Relaxed structures: TaNb3C2P2

In TaNb3C2P2, every P atom was replaced by As or Sb. Each began in the structure of TaNb3C2P2, and the atoms and the lattice relaxed within its symmetry.

TaNb3C2P2 (P3m1), relaxed in mBEEF (VASP):
{"group": "P3m1", "cell": {"a": 3.28, "c": 11.458}, "sites": [["C", "1c", "2/3", "1/3", 0.3994], ["C", "1c", "2/3", "1/3", 0.9022], ["Nb", "1a", 0, 0, 0.3001], ["Nb", "1b", "1/3", "2/3", 0.4989], ["Nb", "1b", "1/3", "2/3", 0.8008], ["P", "1a", 0, 0, 0.65], ["P", "1b", "1/3", "2/3", 0.1481], ["Ta", "1a", 0, 0, 0.999]]}

TaNb3C2P2 (P3m1), relaxed in r2SCAN+SOC (our DFT code):
{"group": "P3m1", "cell": {"a": 3.302, "c": 11.531}, "sites": [["C", "1c", "2/3", "1/3", 0.3994], ["C", "1c", "2/3", "1/3", 0.9022], ["Nb", "1a", 0, 0, 0.3], ["Nb", "1b", "1/3", "2/3", 0.4991], ["Nb", "1b", "1/3", "2/3", 0.8004], ["P", "1a", 0, 0, 0.6499], ["P", "1b", "1/3", "2/3", 0.1483], ["Ta", "1a", 0, 0, 0.9992]]}

TaNb3C2P2 (P3m1), relaxed in HSE12+SOC (our DFT code):
{"group": "P3m1", "cell": {"a": 3.281, "c": 11.45}, "sites": [["C", "1c", "2/3", "1/3", 0.3996], ["C", "1c", "2/3", "1/3", 0.9014], ["Nb", "1a", 0, 0, 0.3009], ["Nb", "1b", "1/3", "2/3", 0.4986], ["Nb", "1b", "1/3", "2/3", 0.8004], ["P", "1a", 0, 0, 0.6496], ["P", "1b", "1/3", "2/3", 0.1491], ["Ta", "1a", 0, 0, 0.9989]]}

TaNb3C2As2 (P3m1), relaxed in PBEsol (our DFT code):
{"group": "P3m1", "cell": {"a": 3.299, "c": 11.89}, "sites": [["As", "1a", 0, 0, 0.6498], ["As", "1b", "1/3", "2/3", 0.149], ["C", "1c", "2/3", "1/3", 0.3995], ["C", "1c", "2/3", "1/3", 0.9016], ["Nb", "1a", 0, 0, 0.3051], ["Nb", "1b", "1/3", "2/3", 0.4939], ["Nb", "1b", "1/3", "2/3", 0.8055], ["Ta", "1a", 0, 0, 0.994]]}

TaNb3C2As2 (P3m1), relaxed in r2SCAN+SOC (our DFT code):
{"group": "P3m1", "cell": {"a": 3.341, "c": 11.862}, "sites": [["As", "1a", 0, 0, 0.6499], ["As", "1b", "1/3", "2/3", 0.1485], ["C", "1c", "2/3", "1/3", 0.3994], ["C", "1c", "2/3", "1/3", 0.9023], ["Nb", "1a", 0, 0, 0.3053], ["Nb", "1b", "1/3", "2/3", 0.4937], ["Nb", "1b", "1/3", "2/3", 0.8058], ["Ta", "1a", 0, 0, 0.9937]]}

TaNb3C2As2 (P3m1), relaxed in HSE06 (our DFT code):
{"group": "P3m1", "cell": {"a": 3.319, "c": 11.815}, "sites": [["As", "1a", 0, 0, 0.6497], ["As", "1b", "1/3", "2/3", 0.1493], ["C", "1c", "2/3", "1/3", 0.3996], ["C", "1c", "2/3", "1/3", 0.9014], ["Nb", "1a", 0, 0, 0.3056], ["Nb", "1b", "1/3", "2/3", 0.4938], ["Nb", "1b", "1/3", "2/3", 0.8053], ["Ta", "1a", 0, 0, 0.9939]]}

TaNb3C2As2 (P3m1), relaxed in HSE12+SOC (our DFT code):
{"group": "P3m1", "cell": {"a": 3.317, "c": 11.789}, "sites": [["As", "1a", 0, 0, 0.6496], ["As", "1b", "1/3", "2/3", 0.1493], ["C", "1c", "2/3", "1/3", 0.3996], ["C", "1c", "2/3", "1/3", 0.9014], ["Nb", "1a", 0, 0, 0.3056], ["Nb", "1b", "1/3", "2/3", 0.4938], ["Nb", "1b", "1/3", "2/3", 0.8052], ["Ta", "1a", 0, 0, 0.9939]]}

TaNb3C2Sb2 (P3m1), relaxed in PBEsol (our DFT code):
{"group": "P3m1", "cell": {"a": 3.322, "c": 12.973}, "sites": [["C", "1c", "2/3", "1/3", 0.3992], ["C", "1c", "2/3", "1/3", 0.902], ["Nb", "1a", 0, 0, 0.3138], ["Nb", "1b", "1/3", "2/3", 0.4846], ["Nb", "1b", "1/3", "2/3", 0.815], ["Sb", "1a", 0, 0, 0.6498], ["Sb", "1b", "1/3", "2/3", 0.1494], ["Ta", "1a", 0, 0, 0.9848]]}

TaNb3C2Sb2 (P3m1), relaxed in mBEEF (VASP):
{"group": "P3m1", "cell": {"a": 3.335, "c": 12.839}, "sites": [["C", "1c", "2/3", "1/3", 0.3992], ["C", "1c", "2/3", "1/3", 0.9025], ["Nb", "1a", 0, 0, 0.3138], ["Nb", "1b", "1/3", "2/3", 0.4845], ["Nb", "1b", "1/3", "2/3", 0.8157], ["Sb", "1a", 0, 0, 0.6499], ["Sb", "1b", "1/3", "2/3", 0.1489], ["Ta", "1a", 0, 0, 0.9841]]}

TaNb3C2Sb2 (P3m1), relaxed in r2SCAN+SOC (our DFT code):
{"group": "P3m1", "cell": {"a": 3.382, "c": 12.853}, "sites": [["C", "1c", "2/3", "1/3", 0.3992], ["C", "1c", "2/3", "1/3", 0.9024], ["Nb", "1a", 0, 0, 0.3145], ["Nb", "1b", "1/3", "2/3", 0.4839], ["Nb", "1b", "1/3", "2/3", 0.8161], ["Sb", "1a", 0, 0, 0.6498], ["Sb", "1b", "1/3", "2/3", 0.1489], ["Ta", "1a", 0, 0, 0.9837]]}

TaNb3C2Sb2 (P3m1), relaxed in HSE06 (our DFT code):
{"group": "P3m1", "cell": {"a": 3.364, "c": 12.777}, "sites": [["C", "1c", "2/3", "1/3", 0.3995], ["C", "1c", "2/3", "1/3", 0.9015], ["Nb", "1a", 0, 0, 0.3149], ["Nb", "1b", "1/3", "2/3", 0.4838], ["Nb", "1b", "1/3", "2/3", 0.8158], ["Sb", "1a", 0, 0, 0.6496], ["Sb", "1b", "1/3", "2/3", 0.1497], ["Ta", "1a", 0, 0, 0.9837]]}

TaNb3C2Sb2 (P3m1), relaxed in HSE12+SOC (our DFT code):
{"group": "P3m1", "cell": {"a": 3.361, "c": 12.747}, "sites": [["C", "1c", "2/3", "1/3", 0.3995], ["C", "1c", "2/3", "1/3", 0.9014], ["Nb", "1a", 0, 0, 0.3151], ["Nb", "1b", "1/3", "2/3", 0.4838], ["Nb", "1b", "1/3", "2/3", 0.8157], ["Sb", "1a", 0, 0, 0.6495], ["Sb", "1b", "1/3", "2/3", 0.1497], ["Ta", "1a", 0, 0, 0.9837]]}

TaNb3C2As2 (P3m1), held on the lattice of TaNb3C2P2, relaxed in r2SCAN (our DFT code):
{"group": "P3m1", "cell": {"a": 3.303, "c": 11.528}, "sites": [["As", "1a", 0, 0, 0.6497], ["As", "1b", "1/3", "2/3", 0.149], ["C", "1c", "2/3", "1/3", 0.3995], ["C", "1c", "2/3", "1/3", 0.9019], ["Nb", "1a", 0, 0, 0.3043], ["Nb", "1b", "1/3", "2/3", 0.4947], ["Nb", "1b", "1/3", "2/3", 0.8046], ["Ta", "1a", 0, 0, 0.9947]]}

TaNb3C2As2 (P3m1), held on the lattice of TaNb3C2P2, relaxed in PBEsol (our DFT code):
{"group": "P3m1", "cell": {"a": 3.265, "c": 11.529}, "sites": [["As", "1a", 0, 0, 0.6497], ["As", "1b", "1/3", "2/3", 0.1494], ["C", "1c", "2/3", "1/3", 0.3996], ["C", "1c", "2/3", "1/3", 0.9013], ["Nb", "1a", 0, 0, 0.3042], ["Nb", "1b", "1/3", "2/3", 0.495], ["Nb", "1b", "1/3", "2/3", 0.8043], ["Ta", "1a", 0, 0, 0.995]]}

TaNb3C2As2 (P3m1), held on the lattice of TaNb3C2P2, relaxed in r2SCAN+SOC (our DFT code):
{"group": "P3m1", "cell": {"a": 3.302, "c": 11.533}, "sites": [["As", "1a", 0, 0, 0.6498], ["As", "1b", "1/3", "2/3", 0.1489], ["C", "1c", "2/3", "1/3", 0.3995], ["C", "1c", "2/3", "1/3", 0.902], ["Nb", "1a", 0, 0, 0.3043], ["Nb", "1b", "1/3", "2/3", 0.4947], ["Nb", "1b", "1/3", "2/3", 0.8046], ["Ta", "1a", 0, 0, 0.9947]]}

TaNb3C2As2 (P3m1), held on the lattice of TaNb3C2P2, relaxed in HSE06 (our DFT code):
{"group": "P3m1", "cell": {"a": 3.283, "c": 11.478}, "sites": [["As", "1a", 0, 0, 0.6496], ["As", "1b", "1/3", "2/3", 0.1496], ["C", "1c", "2/3", "1/3", 0.3997], ["C", "1c", "2/3", "1/3", 0.9011], ["Nb", "1a", 0, 0, 0.3047], ["Nb", "1b", "1/3", "2/3", 0.4948], ["Nb", "1b", "1/3", "2/3", 0.8042], ["Ta", "1a", 0, 0, 0.9949]]}

TaNb3C2As2 (P3m1), held on the lattice of TaNb3C2P2, relaxed in HSE12+SOC (our DFT code):
{"group": "P3m1", "cell": {"a": 3.281, "c": 11.451}, "sites": [["As", "1a", 0, 0, 0.6496], ["As", "1b", "1/3", "2/3", 0.1496], ["C", "1c", "2/3", "1/3", 0.3997], ["C", "1c", "2/3", "1/3", 0.9012], ["Nb", "1a", 0, 0, 0.3047], ["Nb", "1b", "1/3", "2/3", 0.4947], ["Nb", "1b", "1/3", "2/3", 0.8042], ["Ta", "1a", 0, 0, 0.9949]]}
